Relaxed structures: Zr4Rh3Co

In Zr4Rh3Co, a fraction x of the Rh atoms was replaced by Ir. Every composition used one cell of 16 atoms with 6 of these sites, and the atoms and the lattice relaxed.

Zr4Rh3Co (Pm), relaxed in r2SCAN:
{"group": "Pm", "cell": {"a": 5.243, "b": 4.411, "c": 6.088, "beta": 90.98}, "sites": [["Co", "1b", 0.5366, 0.5, 0.8747], ["Rh", "1a", 0.0381, 0, 0.2824], ["Rh", "1a", 0.2025, 0, 0.7847], ["Rh", "1b", 0.6985, 0.5, 0.3779], ["Zr", "1a", 0.5113, 0, 0.1464], ["Zr", "1a", 0.7199, 0, 0.659], ["Zr", "1b", 0.2323, 0.5, 0.5094], ["Zr", "1b", 0.9975, 0.5, 0.0002]]}

Zr4Rh3Co (Pm), relaxed in PBEsol:
{"group": "Pm", "cell": {"a": 5.223, "b": 4.377, "c": 6.011, "beta": 90.98}, "sites": [["Co", "1a", 0.5332, 0, 0.876], ["Rh", "1a", 0.7027, 0, 0.3775], ["Rh", "1b", 0.0376, 0.5, 0.2823], ["Rh", "1b", 0.2017, 0.5, 0.7842], ["Zr", "1a", 0.2342, 0, 0.5083], ["Zr", "1a", 0.9978, 0, 0.9988], ["Zr", "1b", 0.5112, 0.5, 0.148], ["Zr", "1b", 0.7184, 0.5, 0.6597]]}

Zr4Rh3Co (Pm), relaxed in r2SCAN+rVV10:
{"group": "Pm", "cell": {"a": 5.234, "b": 4.401, "c": 6.053, "beta": 91.0}, "sites": [["Co", "1a", 0.5359, 0, 0.8755], ["Rh", "1a", 0.6992, 0, 0.3785], ["Rh", "1b", 0.038, 0.5, 0.2821], ["Rh", "1b", 0.2022, 0.5, 0.7842], ["Zr", "1a", 0.2324, 0, 0.5089], ["Zr", "1a", 0.998, 0, 0.9996], ["Zr", "1b", 0.5116, 0.5, 0.1468], ["Zr", "1b", 0.7193, 0.5, 0.6593]]}

Zr4IrRh2Co (Pm), relaxed in r2SCAN:
{"group": "Pm", "cell": {"a": 5.268, "b": 4.414, "c": 6.084, "beta": 91.03}, "sites": [["Co", "1b", 0.5365, 0.5, 0.8744], ["Ir", "1b", 0.7006, 0.5, 0.3772], ["Rh", "1a", 0.0408, 0, 0.2806], ["Rh", "1a", 0.2033, 0, 0.7869], ["Zr", "1a", 0.5105, 0, 0.149], ["Zr", "1a", 0.7194, 0, 0.6572], ["Zr", "1b", 0.2314, 0.5, 0.51], ["Zr", "1b", 0.9941, 0.5, 0.9996]]}

Zr4IrRh2Co (Pm), relaxed in PBEsol:
{"group": "Pm", "cell": {"a": 5.247, "b": 4.382, "c": 6.008, "beta": 91.07}, "sites": [["Co", "1a", 0.5329, 0, 0.8759], ["Ir", "1a", 0.7046, 0, 0.3768], ["Rh", "1b", 0.04, 0.5, 0.2807], ["Rh", "1b", 0.2026, 0.5, 0.7859], ["Zr", "1a", 0.2335, 0, 0.509], ["Zr", "1a", 0.995, 0, 0.998], ["Zr", "1b", 0.5102, 0.5, 0.1502], ["Zr", "1b", 0.7179, 0.5, 0.6583]]}

Zr4IrRh2Co (Pm), relaxed in r2SCAN+rVV10:
{"group": "Pm", "cell": {"a": 5.258, "b": 4.405, "c": 6.048, "beta": 91.07}, "sites": [["Co", "1a", 0.536, 0, 0.8753], ["Ir", "1a", 0.7011, 0, 0.3777], ["Rh", "1b", 0.0405, 0.5, 0.2803], ["Rh", "1b", 0.2032, 0.5, 0.7861], ["Zr", "1a", 0.2313, 0, 0.5095], ["Zr", "1a", 0.9949, 0, 0.999], ["Zr", "1b", 0.5107, 0.5, 0.1492], ["Zr", "1b", 0.719, 0.5, 0.6578]]}

Zr8Ir3Rh3Co2 (Cm), relaxed in PBEsol:
{"group": "Cm", "cell": {"a": 10.515, "b": 8.756, "c": 7.921, "beta": 130.59}, "sites": [["Co", "4b", 0.0784, 0.2495, 0.1234], ["Ir", "2a", 0.4594, 0, 0.2139], ["Ir", "4b", 0.4141, 0.2505, 0.6241], ["Rh", "2a", 0.1296, 0, 0.7189], ["Rh", "2a", 0.1299, 0.5, 0.7198], ["Rh", "2a", 0.4578, 0.5, 0.2135], ["Zr", "2a", 0.2798, 0.5, 0.3426], ["Zr", "2a", 0.2799, 0, 0.3414], ["Zr", "2a", 0.4296, 0.5, 0.8501], ["Zr", "2a", 0.43, 0, 0.8484], ["Zr", "4b", 0.1117, 0.2503, 0.4907], ["Zr", "4b", 0.2488, 0.2493, 0.0028]]}

Zr8Ir3Rh3Co2 (Cm), relaxed in r2SCAN+rVV10:
{"group": "Cm", "cell": {"a": 10.545, "b": 8.796, "c": 7.96, "beta": 130.48}, "sites": [["Co", "4b", 0.0804, 0.2494, 0.124], ["Ir", "2a", 0.4595, 0, 0.2135], ["Ir", "4b", 0.4119, 0.2506, 0.6233], ["Rh", "2a", 0.1299, 0, 0.7188], ["Rh", "2a", 0.1306, 0.5, 0.7207], ["Rh", "2a", 0.4579, 0.5, 0.2134], ["Zr", "2a", 0.2804, 0.5, 0.3429], ["Zr", "2a", 0.2806, 0, 0.3418], ["Zr", "2a", 0.4304, 0.5, 0.8513], ["Zr", "2a", 0.4306, 0, 0.8494], ["Zr", "4b", 0.1104, 0.2505, 0.4901], ["Zr", "4b", 0.2483, 0.249, 0.002]]}

Zr8Ir5RhCo2 (Cm), relaxed in r2SCAN+rVV10:
{"group": "Cm", "cell": {"a": 10.607, "b": 8.784, "c": 7.981, "beta": 130.65}, "sites": [["Co", "4b", 0.0814, 0.2496, 0.1246], ["Ir", "2a", 0.1289, 0, 0.7209], ["Ir", "2a", 0.4585, 0.5, 0.2119], ["Ir", "2a", 0.4603, 0, 0.2145], ["Ir", "4b", 0.4108, 0.2491, 0.6228], ["Rh", "2a", 0.1301, 0.5, 0.7191], ["Zr", "2a", 0.2803, 0.5, 0.342], ["Zr", "2a", 0.2811, 0, 0.3418], ["Zr", "2a", 0.4292, 0, 0.8488], ["Zr", "2a", 0.4306, 0.5, 0.8499], ["Zr", "4b", 0.1107, 0.2489, 0.4911], ["Zr", "4b", 0.2487, 0.2497, 0.0023]]}

Zr4Ir3Co (Pm), relaxed in r2SCAN:
{"group": "Pm", "cell": {"a": 5.329, "b": 4.4, "c": 6.088, "beta": 90.96}, "sites": [["Co", "1a", 0.5398, 0, 0.8732], ["Ir", "1a", 0.6967, 0, 0.378], ["Ir", "1b", 0.037, 0.5, 0.2802], ["Ir", "1b", 0.2068, 0.5, 0.7873], ["Zr", "1a", 0.2303, 0, 0.5079], ["Zr", "1a", 0.9953, 0, 0.999], ["Zr", "1b", 0.5096, 0.5, 0.151], ["Zr", "1b", 0.7213, 0.5, 0.6582]]}

Zr4Ir3Co (Pm), relaxed in PBEsol:
{"group": "Pm", "cell": {"a": 5.303, "b": 4.378, "c": 6.003, "beta": 91.01}, "sites": [["Co", "1a", 0.5353, 0, 0.8752], ["Ir", "1a", 0.7014, 0, 0.3779], ["Ir", "1b", 0.0366, 0.5, 0.28], ["Ir", "1b", 0.2055, 0.5, 0.7858], ["Zr", "1a", 0.2327, 0, 0.5067], ["Zr", "1a", 0.9961, 0, 0.9973], ["Zr", "1b", 0.5099, 0.5, 0.1524], ["Zr", "1b", 0.7191, 0.5, 0.6595]]}

Zr4Ir3Co (Pm), relaxed in r2SCAN+rVV10:
{"group": "Pm", "cell": {"a": 5.321, "b": 4.393, "c": 6.046, "beta": 91.01}, "sites": [["Co", "1a", 0.5387, 0, 0.8743], ["Ir", "1a", 0.6976, 0, 0.3786], ["Ir", "1b", 0.0372, 0.5, 0.2797], ["Ir", "1b", 0.2061, 0.5, 0.7864], ["Zr", "1a", 0.2307, 0, 0.5073], ["Zr", "1a", 0.9957, 0, 0.9983], ["Zr", "1b", 0.5101, 0.5, 0.1513], ["Zr", "1b", 0.7205, 0.5, 0.6589]]}
